Relaxed structures from a DFT study of Cr on Ga's site in GaP (F-43m)

They can include metastable forms and reference structures, such as a clean host or a free molecule. Learned potentials proposed many of the starting structures, and made any amorphous part.

A periodic cell (CrGa26P27, charge +3, net moment 2 μB), relaxed in DD-RSH-CAM:
54
Lattice="-8.178 0 8.178 0 8.178 8.178 -8.178 8.178 0" pbc="T T T"
Ga -2.711 2.729 0.021
Ga -5.424 5.443 0.021
Ga -2.75 0.038 2.745
Ga -0.026 2.734 2.719
Ga -5.451 2.754 2.728
Ga -8.163 5.443 2.751
P -4.087 4.097 4.09
P -6.816 6.816 4.081
P -9.547 9.54 4.094
Ga -5.431 0.038 5.431
Ga -2.726 2.748 5.45
Ga -0.025 5.443 5.426
Ga -5.455 5.484 5.449
Ga -8.161 2.728 5.467
Ga -10.902 5.454 5.454
Ga -8.186 8.202 5.45
P -6.814 4.096 6.809
P -9.545 6.797 6.811
P -4.088 6.818 6.809
P -12.257 9.541 6.808
P -6.819 9.524 6.818
P -9.539 12.261 6.814
Ga -5.458 2.736 8.146
Ga -2.755 5.442 8.147
Ga -8.177 5.476 8.179
Ga -10.904 8.201 8.171
Ga -5.452 8.203 8.185
Ga -8.178 10.927 8.178
Cr -8.162 16.259 8.195
P -9.545 4.095 9.544
P -12.271 6.816 9.545
P -6.809 6.799 9.546
P -15.011 9.541 9.518
P -9.538 9.524 9.538
P -4.098 9.544 9.547
P -12.274 12.243 9.537
P -6.818 12.262 9.541
P -9.588 14.955 9.578
Ga -10.902 5.485 10.904
Ga -5.455 5.453 10.901
Ga -13.632 8.214 10.901
Ga -8.169 8.203 10.904
Ga -10.899 10.919 10.901
P -9.543 6.819 12.272
P -12.262 9.536 12.271
P -6.81 9.542 12.261
P -14.996 12.243 12.258
P -9.538 12.238 12.28
P -12.267 14.976 12.267
Ga -10.891 8.217 13.644
Ga -13.633 10.919 13.633
P -9.5 9.517 15.037
P -12.256 12.238 14.998
P -14.951 14.956 14.952
